Relaxed structures: Pd2TeSe3

One point defect at a time was put into Pd2TeSe3: Pd vacancy (next to 4 Se and 2 Te); Se-on-Pd antisite (next to 4 Se and 2 Te). The perfect cell has 24 atoms. Its lattice was held, and the atoms relaxed.

Pd2TeSe3 (Pc), relaxed in PBEsol (VASP):
{"group": "Pc", "cell": {"a": 6.255, "b": 6.239, "c": 6.277, "beta": 90.96}, "sites": [["Pd", "2a", 0.5082, 0.2612, 0.4961], ["Pd", "2a", 0.9936, 0.2529, 0.0053], ["Se", "2a", 0.1147, 0.3705, 0.385], ["Se", "2a", 0.6241, 0.3694, 0.1227], ["Se", "2a", 0.8849, 0.1322, 0.6177], ["Te", "2a", 0.3744, 0.1269, 0.8731]]}

A neutral Pd vacancy (next to 4 Se and 2 Te) in Pd2TeSe3 (Pc), 24-atom cell, relaxed in PBEsol (VASP):
23
Lattice="-6.1885 -6.2382 0 -0.0888 6.2542 6.2389 -0.0888 6.2542 -6.2389" pbc="T T T"
Pd -3.167 3.106 -4.64
Pd -0.126 6.286 -4.646
Se -2.505 5.523 -3.904
Se -5.55 -0.648 -2.276
Se -3.921 2.414 -2.282
Pd -3.186 0.064 -1.585
Pd -6.293 3.12 -1.614
Pd -3.238 6.29 -1.55
Se -0.757 6.99 -0.864
Se -0.779 0.664 -0.808
Te -2.297 3.879 -0.816
Te -5.498 -2.339 0.687
Se -3.991 7.001 0.815
Se -3.876 0.737 0.851
Te -5.577 3.859 0.864
Pd -3.141 3.103 1.619
Pd -0.098 6.284 1.581
Se -0.76 2.4 2.292
Se -2.482 5.552 2.287
Se -0.903 8.583 2.348
Se -3.971 2.34 3.915
Se -5.6 -0.686 3.983
Te -2.462 3.88 5.36

A neutral Se-on-Pd antisite (next to 4 Se and 2 Te) in Pd2TeSe3 (Pc), 24-atom cell, relaxed in PBEsol (VASP):
24
Lattice="-6.1885 -6.2382 0 -0.0888 6.2542 6.2389 -0.0888 6.2542 -6.2389" pbc="T T T"
Pd -3.161 3.134 -4.653
Pd -0.159 6.308 -4.595
Se -2.472 5.511 -3.895
Se -5.681 -0.648 -2.271
Se -3.934 2.424 -2.305
Pd -3.38 0.075 -1.64
Pd -6.286 3.141 -1.649
Pd -3.189 6.236 -1.581
Se -5.745 -3.757 -1.265
Te -2.317 3.885 -0.856
Se -0.8 7.067 -0.849
Se -1.042 0.407 -0.664
Se -4.068 7.073 0.741
Se -3.943 0.78 0.783
Te -5.558 3.928 0.803
Te -5.416 -2.135 0.949
Pd -3.143 3.18 1.534
Pd -0.22 6.429 1.587
Se -0.812 2.405 2.291
Se -2.577 5.629 2.271
Se -0.945 8.698 2.258
Se -5.462 -0.777 3.822
Se -3.705 2.224 3.772
Te -2.378 4.024 5.411
